Crystal record: NaBiSSe (I41md)

The starting structure is that of NaBiS2 (I4_1/amd), with 1/2 of the S replaced by Se in one ordered arrangement.

GPAW relaxed the cell in PBE, with GPAW's PBE PAW data sets, plane waves to 500 eV, Gaussian smearing of 0.02 eV. That geometry also served for the hybrid HSE06@PBE (GPAW).

Computing times, on virtual CPUs of a shared server
Method | k-points | One run
PBE (GPAW) | 6×6×6 | 2.5 min on 2 CPUs
TPSS (VASP) | 6×6×6 | not given
HSE06@PBE (GPAW) | 4×4×4 | 6.4 min on 4 CPUs
One run is the wall time to compute the 8-atom cell from scratch, at fixed geometry with those k-points, plus any analysis of its bands, orbitals and charges, which differs between methods.

A machine-learned potential finds that this structure, once disturbed, distorts and gains at least 11 meV per atom. The HSE06@PBE k-mesh misses a band edge, which was reached by a step of 0.47 eV along the PBE bands. Spin-orbit coupling is left out of the properties listed below, though the crystal holds Bi. The formation energy's elemental references include the S8 molecule. In PBE, the conduction edge lies off the points of symmetry and was only roughly located, which at times puts the electron mass 10% or more off. A review of the runs doubts the band gap, as the k-points may have missed a band edge, or a crossing of bands.

The crystal is tetragonal (I41md). Its primitive cell in JSON:
{"lattice_angstrom": [[2.654, -6.7999, 0.0], [7.2995, -0.0033, 0.0], [-4.9767, 3.4016, 4.1163]], "species": ["Na", "Na", "S", "S", "Se", "Se", "Bi", "Bi"], "fractional": [[0.7583, 0.7583, 0.0], [0.5083, 0.0083, 0.5], [0.7601, 0.2601, 0.5], [0.0101, 0.0101, 0.0], [0.2386, 0.7386, 0.5], [0.4886, 0.4886, 0.0], [0.993, 0.493, 0.5], [0.243, 0.243, 0.0]]}

Property | Method and value
Band gap (eV) | PBE gives 0.70, HSE06@PBE gives 1.11
Formation energy (eV/atom) | PBE gives −0.709
Volume per atom (Å³) | PBE gives 25.53
Harmonic-mean electron mass (m_e) | PBE gives 0.121

In PBE the gap is indirect; the valence edge is mainly Se p, S p and Bi s; the conduction edge is mainly Bi p. The machine-learned potential PET-OMAD-S+D3(BJ) disagrees on the volume per atom, giving 23.19 Å³.

At 0 K, the machine-learned potential PET-OMAD-S+D3(BJ) finds it unstable, with imaginary vibration at the zone centre (down to 56i cm⁻¹).